Computed properties of SrMoW5S8 (P1)

This crystal was modelled from SrMo6S8 (R-3) by replacing 83.3% of the Mo by W in an ordered pattern.

How was it computed?
The geometry is from r2SCAN (VASP, 450 eV cutoff). Values from PBEsol (VASP) and the machine-learned potential MACE-MPA-0 follow a separate relaxation.

Computing times, on virtual CPUs of a shared Intel Xeon server
Method | k-points | One run
r2SCAN (VASP) | 5×5×5 | 3.7 min on 16 CPUs
PBEsol (VASP) | 5×5×5 | 4 min on 8 CPUs
MACE-MPA-0 | n/a | under 1 s on 1 CPU
One run is the wall time to compute the 15-atom cell from scratch, at fixed geometry with those k-points, plus any analysis of its bands, orbitals and charges, which differs between methods.

The formation energy's elemental references include the S8 molecule. The density of states is a broadened average over interpolated bands, and can be 20% or more from the value at the Fermi level itself.

Where are the atoms?
The crystal is triclinic (P1). Its primitive cell in POSCAR format:
SrMoW5S8
1.0
4.6295 2.7289 3.8925
-4.5772 2.7033 3.8481
0.0039 -5.4394 3.8752
S Sr W Mo
8 1 5 1
Direct
0.2378 0.2529 0.2465
0.761 0.7482 0.7541
0.2639 0.6182 0.8742
0.7361 0.3838 0.1253
0.8788 0.2621 0.6225
0.1225 0.7398 0.3785
0.6159 0.8708 0.2565
0.3832 0.1274 0.7428
0.9995 0.0014 0.9998
0.4167 0.5622 0.2315
0.5837 0.4361 0.7682
0.2321 0.4184 0.5621
0.7683 0.5806 0.4382
0.4389 0.7623 0.5795
0.5617 0.2359 0.4202

What is known of its stability?
Its r2SCAN energy of mixing from SrMo6S8 and SrW6S8 in the R-3 structure is −8 meV/atom.

What does the calculation predict?
Property | r2SCAN | PBEsol | MACE-MPA-0
Formation energy (eV/atom) | −0.874 | −0.824 | −0.723
Volume per atom (Å³) | 19.38 | 18.38 | 18.95
Density of states within 0.4 eV of E_F (states/eV per atom) | 0.39 | 0.52 | n/a

It has no band gap in r2SCAN, and the states at the Fermi level are mainly W d and S p.